Relaxed structures: Sc2ZnVO6

One point defect at a time was put into Sc2ZnVO6: O vacancy (site 5 of 6); Sc vacancy (site 1 of 2); Sc vacancy (site 2 of 2). The perfect cell has 30 atoms. Its lattice was held, and the atoms relaxed.

Sc2ZnVO6 (P1), spin-polarized, relaxed in r2SCAN:
30
Lattice="-2.6072 1.5575 -4.6683 5.0781 -2.9786 -4.6713 -7.7856 -4.5468 0.0116" pbc="T T T"
Zn 2.469 -1.423 -9.321
Sc -0.053 -2.91 -8.5
O -1.868 -2.951 -7.571
O 0.993 -1.306 -7.643
O -4.21 -4.564 -7.541
V -7.804 -4.47 -6.716
V -2.647 -4.466 -6.721
Sc -2.59 -1.494 -6.199
Sc 2.567 -1.49 -6.204
O -6.287 -4.492 -5.368
O -1.13 -4.488 -5.373
O -5.884 -1.272 -5.351
O -0.727 -1.269 -5.356
O -3.355 -5.812 -5.349
O -8.53 -3.157 -5.298
O -3.373 -3.153 -5.303
O 1.784 -3.149 -5.308
Zn -5.237 -2.988 -4.643
Zn -0.081 -2.984 -4.648
Sc -7.76 -4.475 -3.822
Sc -2.603 -4.471 -3.827
O -6.714 -2.87 -2.965
O -1.557 -2.867 -2.97
O -4.418 -4.513 -2.897
O -4.131 -1.581 -2.874
O 1.026 -1.578 -2.879
O -1.789 0.031 -2.904
V -2.568 -1.484 -2.054
Sc -5.14 -3.055 -1.526
O -1.051 -1.506 -0.706

A neutral O vacancy (site 5 of 6) in Sc2ZnVO6 (P1), 30-atom cell, spin-polarized, relaxed in r2SCAN:
29
Lattice="-2.6072 1.5575 -4.6683 5.0781 -2.9786 -4.6713 -7.7856 -4.5468 0.0116" pbc="T T T"
Zn -5.284 -5.957 -9.286
Sc -0.008 -2.96 -8.49
O -4.327 -4.571 -7.606
O -1.815 -2.827 -7.586
O 0.958 -1.365 -7.648
V -7.693 -4.417 -6.834
V -2.645 -4.434 -6.685
Sc -5.177 -6.014 -6.26
Sc -2.74 -1.459 -6.315
O -1.08 -4.402 -5.352
O 1.818 -3.139 -5.351
O -3.378 -5.822 -5.33
O -6.377 -4.605 -5.34
O -8.53 -3.224 -5.296
O -3.404 -3.124 -5.335
O -5.89 -1.293 -5.337
Zn -5.239 -3.031 -4.614
Zn 0.11 -3.163 -4.413
Sc -2.592 -4.502 -3.851
Sc -7.661 -4.387 -3.699
O -1.591 -2.836 -3.019
O -1.776 -0.015 -2.962
O -4.45 -4.404 -2.937
O -6.681 -2.848 -2.945
O -4.155 -1.605 -2.855
O 0.908 -1.622 -2.912
V -2.61 -1.448 -2.044
Sc -5.164 -3.056 -1.455
O -1.042 -1.5 -0.701

A neutral O vacancy (site 5 of 6) in Sc2ZnVO6 (P1), 30-atom cell, spin-polarized, relaxed in PBEsol:
29
Lattice="-2.601 1.5438 -4.6371 5.0803 -2.9652 -4.6523 -7.7728 -4.5047 0.0154" pbc="T T T"
Sc 0.001 -2.958 -8.432
O -4.275 -4.543 -7.551
O 0.936 -1.317 -7.572
O -1.839 -2.872 -7.529
V -7.689 -4.396 -6.753
V -2.632 -4.409 -6.647
Sc -2.728 -1.457 -6.253
Sc -5.169 -5.989 -6.205
O -3.344 -5.776 -5.327
O -6.334 -4.547 -5.31
O -1.103 -4.412 -5.334
O -8.466 -3.193 -5.275
O -3.396 -3.118 -5.304
O 1.79 -3.113 -5.302
O -5.867 -1.265 -5.319
Zn -10.293 -2.956 -4.587
Zn -5.221 -2.971 -4.559
Zn 0.055 -3.099 -4.441
Sc -2.584 -4.455 -3.825
Sc -7.657 -4.372 -3.7
O -1.551 -2.821 -3.034
O -1.788 0.017 -2.972
O -4.434 -4.427 -2.914
O -6.699 -2.84 -2.924
O -4.203 -1.606 -2.872
O 0.967 -1.603 -2.83
V -2.569 -1.432 -2.018
Sc -5.127 -2.992 -1.491
O -1.03 -1.462 -0.684

A neutral Sc vacancy (site 1 of 2) in Sc2ZnVO6 (P1), 30-atom cell, spin-polarized, relaxed in r2SCAN:
29
Lattice="-2.6072 1.5575 -4.6683 5.0781 -2.9786 -4.6713 -7.7856 -4.5468 0.0116" pbc="T T T"
Sc -0.128 -3.145 -8.514
O 0.85 -1.267 -7.776
O -4.198 -4.435 -7.529
O -1.848 -3.074 -7.4
V -7.627 -4.581 -6.851
V -2.76 -4.579 -6.675
Sc -2.563 -1.419 -6.268
O -6.415 -4.473 -5.427
O -0.71 -1.217 -5.404
O -3.25 -5.636 -5.302
O 1.84 -3.356 -5.32
O -3.29 -3.1 -5.28
O -3.656 0.047 -5.328
O -0.99 -4.443 -5.221
O -8.634 -3.08 -5.18
O -5.936 -1.436 -5.235
Zn -5.149 -3.159 -5.04
Zn 0.062 -2.877 -4.931
Zn -2.817 -7.44 -4.653
Sc -7.748 -4.453 -3.897
Sc -2.501 -4.341 -3.82
O -1.848 -0.068 -2.966
O -4.449 -4.603 -2.857
O 1.053 -1.561 -2.874
O -6.863 -2.851 -2.806
O -1.648 -2.772 -2.811
O -4.109 -1.618 -2.788
V -2.528 -1.278 -2.042
Sc -5.166 -3.059 -1.418

A neutral Sc vacancy (site 1 of 2) in Sc2ZnVO6 (P1), 30-atom cell, spin-polarized, relaxed in PBEsol:
29
Lattice="-2.601 1.5438 -4.6371 5.0803 -2.9652 -4.6523 -7.7728 -4.5047 0.0154" pbc="T T T"
Sc -0.119 -3.117 -8.454
O 0.851 -1.262 -7.737
O -4.184 -4.442 -7.516
O -1.858 -3.04 -7.384
V -7.612 -4.535 -6.798
V -2.749 -4.553 -6.642
Sc -2.554 -1.413 -6.219
O -6.394 -4.427 -5.4
O -0.702 -1.215 -5.372
O -3.224 -5.617 -5.281
O 1.838 -3.325 -5.301
O -3.283 -3.095 -5.259
O -3.653 0.046 -5.291
O -0.985 -4.403 -5.204
O -8.604 -3.068 -5.18
O -5.915 -1.41 -5.212
Zn -5.133 -3.125 -4.926
Zn 0.074 -2.856 -4.786
Zn -2.773 -7.403 -4.594
Sc -7.73 -4.42 -3.866
Sc -2.485 -4.321 -3.793
O -1.846 -0.053 -2.965
O -4.456 -4.549 -2.872
O 1.037 -1.57 -2.884
O -6.831 -2.818 -2.808
O -1.629 -2.752 -2.81
O -4.1 -1.616 -2.79
V -2.525 -1.262 -2.022
Sc -5.15 -3.017 -1.416

A neutral Sc vacancy (site 2 of 2) in Sc2ZnVO6 (P1), 30-atom cell, spin-polarized, relaxed in r2SCAN:
29
Lattice="-2.6072 1.5575 -4.6683 5.0781 -2.9786 -4.6713 -7.7856 -4.5468 0.0116" pbc="T T T"
O -1.939 -3.081 -7.569
O 1.001 -1.114 -7.575
O -4.167 -4.554 -7.464
V -2.526 -4.4 -6.779
V 0.033 -0.005 -6.79
Sc -2.644 -1.428 -6.234
Sc -5.125 -5.947 -6.123
O 1.641 -3.126 -5.531
O -1.12 -4.506 -5.38
O -0.699 -1.216 -5.41
O -6.232 -4.422 -5.274
O -8.568 -3.171 -5.259
O -3.315 -3.184 -5.331
O -3.349 -5.862 -5.227
Zn -0.104 -2.963 -4.629
Zn -5.137 -2.81 -4.566
Zn -2.695 1.416 -4.582
Sc -7.81 -4.474 -3.836
Sc -2.585 -4.466 -3.811
O -1.454 -2.924 -3.065
O -6.773 -2.835 -2.904
O -4.029 -1.838 -2.935
O 1.068 -1.604 -2.936
O -1.894 0.056 -2.922
O -4.47 -4.6 -2.82
V -2.726 -1.403 -1.873
Sc -5.145 -3.101 -1.477
O -1.07 -1.468 -0.892
O -3.257 -2.836 -0.808

A neutral Sc vacancy (site 2 of 2) in Sc2ZnVO6 (P1), 30-atom cell, spin-polarized, relaxed in PBEsol:
29
Lattice="-2.601 1.5438 -4.6371 5.0803 -2.9652 -4.6523 -7.7728 -4.5047 0.0154" pbc="T T T"
O -1.953 -3.04 -7.541
O 1.014 -1.119 -7.537
O -4.162 -4.523 -7.425
V -2.526 -4.368 -6.738
V 0.046 -0.012 -6.743
Sc -2.625 -1.413 -6.187
Sc -5.109 -5.917 -6.087
O 1.658 -3.12 -5.513
O -0.688 -1.218 -5.372
O -1.11 -4.466 -5.344
O -3.302 -3.159 -5.301
O -3.33 -5.81 -5.202
O -6.218 -4.396 -5.242
O -8.538 -3.143 -5.226
Zn -0.07 -2.951 -4.585
Zn -5.124 -2.805 -4.531
Zn -2.672 1.405 -4.539
Sc -7.794 -4.444 -3.8
Sc -2.578 -4.423 -3.784
O -1.47 -2.873 -3.029
O -6.766 -2.81 -2.878
O -4.029 -1.833 -2.935
O 1.069 -1.603 -2.923
O -1.89 0.064 -2.92
O -4.461 -4.553 -2.813
V -2.709 -1.419 -1.88
Sc -5.139 -3.062 -1.468
O -1.061 -1.449 -0.886
O -3.251 -2.821 -0.804
